Relaxed structures: B3AlP4

In B3AlP4, every Al atom was replaced by In or Sb. Each began in the structure of B3AlP4, and the atoms and the lattice relaxed within its symmetry.

B3SbP4 (P-4m2), held on the lattice of B3AlP4, relaxed in PBEsol (VASP):
{"group": "P-4m2", "cell": {"a": 3.322, "c": 9.784}, "sites": [["B", "1c", 0.5, 0.5, 0.5], ["B", "2e", 0, 0, 0.2921], ["P", "2g", 0, 0.5, 0.396], ["P", "2g", 0, 0.5, 0.8071], ["Sb", "1b", 0.5, 0.5, 0]]}
